Sr2UMnO6 (Fm-3m)

This crystal was built from Ba2UCdO6 (Fm-3m) by replacing Ba by Sr, then replacing Cd by Ni, then replacing Ni by Mn.

Method
We optimised the atoms and lattice with plane-wave PBEsol in our DFT code, keeping the symmetry. We then ran PBEsol+U (our DFT code; an effective U of 4.5 eV on Mn d and 6.2 eV on Ni d and 4 eV on U f and 5 eV on Zn d (orthogonalised atomic orbitals)) on the result.

Computing times, on virtual CPUs of a shared AMD EPYC server
Method | k-points | One run
PBEsol (our DFT code) | 6×6×6 | 17 s on 1 CPU
PBEsol+U (our DFT code) | 6×6×6 | 22 s on 1 CPU
r2SCAN (our DFT code) | 6×6×6 | 35 s on 1 CPU
HSE06 (VASP) | 3×3×3 | not given
One run is the wall time to compute the 10-atom cell from scratch, at fixed geometry with those k-points, plus any analysis of its bands, orbitals and charges, which differs between methods. Semilocal runs correct the energies, forces and stresses of HSE06 (VASP) for a coarse k-mesh, and a single run's time leaves them out.

A machine-learned potential finds that this structure, once disturbed, distorts and gains at least 67 meV per atom. The formation energy's elemental references include antiferromagnetic fcc Mn. In compounds of U, Np and Pu the orbital moment opposes the spin and is usually the larger, so a spin moment doesn't compare with a measured moment. Spin-orbit coupling is strong in a 5f shell, and a method leaves it out unless its name or settings say otherwise. Spin-orbit coupling splits 5f bands by about 1 eV, so the gaps, masses and densities of states of a method without it are rough. PBEsol: Without a Hubbard U, the 5f levels lie too near the Fermi level, and PBEsol's volumes for magnetic 5f compounds are typically 4 to 5% below the measured ones. PBEsol+U: A partly filled 5f shell can settle in one of several states, which need not be the lowest, nor the same in every cell. Bulk Sr2UMnO6 was computed with parallel spins. At its relaxed geometry under PBEsol, one antiparallel start ends within 15 meV per magnetic atom, so the true order is left open.

Properties
Band gap (eV): PBEsol+U gives 1.22
Formation energy (eV/atom): PBEsol gives −2.767
Spin moment per atom (μB): PBEsol gives 0.50, PBEsol+U gives 0.50
Volume per atom (Å³): PBEsol gives 13.69

The hybrid HSE06 in the program VASP disagrees on the spin moment per atom, giving 0.30 μB. The machine-learned potential SevenNet-l3i5 disagrees on the volume per atom, giving 14.81 Å³. The hybrid PBEsol0 in the program VASP has no result, as it ends with partly filled bands, in which exact exchange at long range can trap a run.

Stability
At 0 K, PBEsol finds it unstable, with imaginary vibration at the zone centre (down to 414i cm⁻¹).

Structure
The crystal is cubic, Fm-3m (No. 225), with a = 8.181 Å. Its sites are O 24e (0, 0, 0.257); Mn 4b (0, 0, 1/2); Sr 8c (1/4, 1/4, 1/4); U 4a (0, 0, 0).